Relaxed structures: PdSi

The crystal structure of PdSi at 1.5 GPa was changed from Pnma to CsCl type, Pmmn or rocksalt. The composition was held, and the atoms and the lattice relaxed at 1.5 GPa within each structure's symmetry.

PdSi (Pnma), at 1.5 GPa, relaxed in PBE (SIESTA):
{"group": "Pnma", "cell": {"a": 5.677, "b": 3.38, "c": 6.274}, "sites": [["Pd", "4c", 0.0053, 0.25, 0.8101], ["Si", "4c", 0.1761, 0.25, 0.4317]]}

PdSi (Pm-3m), at 1.5 GPa, relaxed in PBEsol (VASP):
{"group": "Pm-3m", "cell": {"a": 3.013}, "sites": [["Pd", "1a", 0, 0, 0], ["Si", "1b", 0.5, 0.5, 0.5]]}

PdSi (Pm-3m), at 1.5 GPa, relaxed in PBE (SIESTA):
{"group": "Pm-3m", "cell": {"a": 3.066}, "sites": [["Pd", "1a", 0, 0, 0], ["Si", "1b", 0.5, 0.5, 0.5]]}

PdSi (Pmmn), at 1.5 GPa, relaxed in PBEsol (VASP):
{"group": "Pmmn", "origin": 2, "cell": {"a": 3.321, "b": 3.34, "c": 4.994}, "sites": [["Pd", "2a", 0.25, 0.25, 0.3347], ["Si", "2a", 0.25, 0.25, 0.8429]]}

PdSi (Fm-3m), at 1.5 GPa, relaxed in PBEsol (VASP):
{"group": "Fm-3m", "cell": {"a": 4.979}, "sites": [["Pd", "4a", 0, 0, 0], ["Si", "4b", 0, 0, 0.5]]}

PdSi (Fm-3m), at 1.5 GPa, relaxed in PBE (SIESTA):
{"group": "Fm-3m", "cell": {"a": 5.052}, "sites": [["Pd", "4a", 0, 0, 0], ["Si", "4b", 0, 0, 0.5]]}
